Relaxed structures: AgCu5

Films of AgCu5 were cut with (010) or (100) faces. Each has the bulk's composition, and bare surfaces. The in-plane lattice was held at the bulk's, and all atoms relaxed.

AgCu5 (Cmmm), relaxed in r2SCAN+SOC:
{"group": "Cmmm", "cell": {"a": 3.683, "b": 10.977, "c": 3.692}, "sites": [["Ag", "2c", 0, 0.5, 0.5], ["Cu", "2a", 0, 0, 0], ["Cu", "4i", 0, 0.3276, 0], ["Cu", "4j", 0, 0.1725, 0.5]]}

The (010) surface of AgCu5 (Cmmm), 10.9 Å film, relaxed in r2SCAN:
12
Lattice="3.6911 0 0 0 3.6791 0 0 0 22.2167" pbc="T T F"
Cu 0 0 6.507
Cu 1.846 1.84 6.506
Cu 0 1.84 8.328
Ag 1.846 0 8.355
Cu 0 0 10.249
Cu 1.846 1.84 10.252
Cu 1.846 0 11.965
Cu 0 1.84 11.968
Cu 0 0 13.888
Ag 1.846 1.84 13.861
Cu 1.846 0 15.711
Cu 0 1.84 15.71

The (010) surface of AgCu5 (Cmmm), 10.9 Å film, relaxed in PBEsol:
12
Lattice="3.6712 0 0 0 3.6586 0 0 0 22.2167" pbc="T T F"
Cu 0 0 6.53
Cu 1.836 1.829 6.53
Cu 0 1.829 8.347
Ag 1.836 0 8.368
Cu 0 0 10.249
Cu 1.836 1.829 10.254
Cu 1.836 0 11.963
Cu 0 1.829 11.967
Ag 1.836 1.829 13.848
Cu 0 0 13.869
Cu 1.836 0 15.687
Cu 0 1.829 15.686

The (010) surface of AgCu5 (Cmmm), 10.9 Å film, relaxed in r2SCAN+SOC:
12
Lattice="3.691 0 0 0 3.6794 0 0 0 22.2167" pbc="T T F"
Cu 0 0 6.509
Cu 1.846 1.84 6.508
Cu 0 1.84 8.329
Ag 1.846 0 8.356
Cu 0 0 10.249
Cu 1.846 1.84 10.252
Cu 1.846 0 11.964
Cu 0 1.84 11.968
Cu 0 0 13.888
Ag 1.846 1.84 13.861
Cu 1.846 0 15.709
Cu 0 1.84 15.708

The (100) surface of AgCu5 (Cmmm), 10.9 Å film, relaxed in r2SCAN:
36
Lattice="10.9948 0 0 0 3.6911 0 0 0 22.1134" pbc="T T F"
Ag 0 1.846 6.298
Cu 5.497 0 6.495
Cu 3.638 1.846 6.53
Cu 7.357 1.846 6.53
Cu 1.932 0 6.574
Cu 9.063 0 6.574
Cu 0 0 8.211
Cu 3.624 0 8.313
Cu 7.37 0 8.313
Cu 1.875 1.846 8.266
Ag 5.497 1.846 8.321
Cu 9.12 1.846 8.266
Cu 1.894 0 10.12
Cu 9.101 0 10.12
Ag 0 1.846 10.102
Cu 3.596 1.846 10.143
Cu 7.399 1.846 10.143
Cu 5.497 0 10.165
Cu 0 0 11.948
Cu 3.604 0 11.993
Cu 7.391 0 11.993
Cu 1.902 1.846 11.971
Ag 5.497 1.846 12.011
Cu 9.093 1.846 11.971
Cu 1.873 0 13.8
Cu 9.122 0 13.8
Ag 0 1.846 13.792
Cu 3.622 1.846 13.847
Cu 7.372 1.846 13.847
Cu 5.497 0 13.902
Cu 3.566 0 15.54
Cu 7.429 0 15.54
Cu 0 0 15.618
Cu 1.86 1.846 15.583
Cu 9.135 1.846 15.583
Ag 5.497 1.846 15.815

The (100) surface of AgCu5 (Cmmm), 10.9 Å film, relaxed in PBEsol:
36
Lattice="10.9441 0 0 0 3.6712 0 0 0 22.1134" pbc="T T F"
Ag 0 1.836 6.338
Cu 5.472 0 6.517
Cu 1.915 0 6.591
Cu 9.029 0 6.591
Cu 3.622 1.836 6.551
Cu 7.322 1.836 6.551
Cu 0 0 8.234
Cu 3.61 0 8.327
Cu 7.334 0 8.327
Cu 1.864 1.836 8.284
Ag 5.472 1.836 8.334
Cu 9.08 1.836 8.284
Cu 1.88 0 10.127
Cu 9.064 0 10.127
Ag 0 1.836 10.11
Cu 3.583 1.836 10.148
Cu 7.361 1.836 10.148
Cu 5.472 0 10.169
Cu 0 0 11.945
Cu 3.592 0 11.987
Cu 7.352 0 11.987
Cu 1.889 1.836 11.966
Ag 5.472 1.836 12.003
Cu 9.055 1.836 11.966
Cu 1.862 0 13.786
Cu 9.082 0 13.786
Ag 0 1.836 13.779
Cu 3.608 1.836 13.83
Cu 7.337 1.836 13.83
Cu 5.472 0 13.879
Cu 3.557 0 15.523
Cu 7.387 0 15.523
Cu 0 0 15.596
Cu 1.85 1.836 15.562
Cu 9.094 1.836 15.562
Ag 5.472 1.836 15.775

The (100) surface of AgCu5 (Cmmm), 10.9 Å film, relaxed in r2SCAN+SOC:
36
Lattice="10.9913 0 0 0 3.691 0 0 0 22.1134" pbc="T T F"
Ag 0 1.846 6.3
Cu 5.496 0 6.495
Cu 3.636 1.846 6.53
Cu 7.355 1.846 6.53
Cu 1.93 0 6.573
Cu 9.061 0 6.573
Cu 0 0 8.212
Cu 3.623 0 8.313
Cu 7.368 0 8.313
Cu 1.874 1.846 8.266
Ag 5.496 1.846 8.321
Cu 9.117 1.846 8.266
Cu 1.893 0 10.12
Cu 9.099 0 10.12
Ag 0 1.846 10.102
Cu 3.595 1.846 10.142
Cu 7.396 1.846 10.142
Cu 5.496 0 10.165
Cu 0 0 11.948
Cu 3.603 0 11.993
Cu 7.388 0 11.993
Cu 1.901 1.846 11.971
Ag 5.496 1.846 12.011
Cu 9.09 1.846 11.971
Cu 1.872 0 13.8
Cu 9.119 0 13.8
Ag 0 1.846 13.792
Cu 3.621 1.846 13.847
Cu 7.37 1.846 13.847
Cu 5.496 0 13.901
Cu 3.565 0 15.54
Cu 7.426 0 15.54
Cu 0 0 15.618
Cu 1.859 1.846 15.583
Cu 9.132 1.846 15.583
Ag 5.496 1.846 15.814
